Relaxed structures: TaC

The outermost plane of Ta on both faces of a (001) film of TaC was replaced by Zr, Nb or Mo. The film has 12 atoms in its cell. They relaxed, at the in-plane lattice that an earlier step gave it.

A (001) film of TaC, about 13 Å thick, relaxed in PBE (Quantum ESPRESSO):
12
Lattice="3.1671 0 0 0 3.1671 0 0 0 24.1973" pbc="T T F"
C 0 0 6.438
Ta 1.584 1.584 6.641
C 1.584 1.584 8.719
Ta 0 0 8.778
Ta 1.584 1.584 10.942
C 0 0 11.009
C 1.584 1.584 13.188
Ta 0 0 13.255
Ta 1.584 1.584 15.419
C 0 0 15.479
Ta 0 0 17.557
C 1.584 1.584 17.759

A (001) film of TaC, about 13 Å thick, with Zr for the outermost Ta, relaxed in PBE (Quantum ESPRESSO):
12
Lattice="3.1671 0 0 0 3.1671 0 0 0 24.3354" pbc="T T F"
C 0 0 6.507
Zr 1.584 1.584 6.572
Ta 0 0 8.813
C 1.584 1.584 8.805
C 0 0 11.049
Ta 1.584 1.584 11.035
Ta 0 0 13.3
C 1.584 1.584 13.286
C 0 0 15.53
Ta 1.584 1.584 15.522
Zr 0 0 17.763
C 1.584 1.584 17.829

A (001) film of TaC, about 13 Å thick, with Nb for the outermost Ta, relaxed in PBE (Quantum ESPRESSO):
12
Lattice="3.1671 0 0 0 3.1671 0 0 0 24.3354" pbc="T T F"
C 0 0 6.526
Nb 1.584 1.584 6.709
Ta 0 0 8.835
C 1.584 1.584 8.798
Ta 1.584 1.584 11.016
C 0 0 11.075
Ta 0 0 13.319
C 1.584 1.584 13.26
C 0 0 15.537
Ta 1.584 1.584 15.5
Nb 0 0 17.626
C 1.584 1.584 17.809

A (001) film of TaC, about 13 Å thick, with Mo for the outermost Ta, relaxed in PBE (Quantum ESPRESSO):
12
Lattice="3.1671 0 0 0 3.1671 0 0 0 24.3354" pbc="T T F"
C 0 0 6.545
Mo 1.584 1.584 6.797
Ta 0 0 8.835
C 1.584 1.584 8.832
Ta 1.584 1.584 11.021
C 0 0 11.077
Ta 0 0 13.315
C 1.584 1.584 13.258
C 0 0 15.503
Ta 1.584 1.584 15.5
Mo 0 0 17.538
C 1.584 1.584 17.79
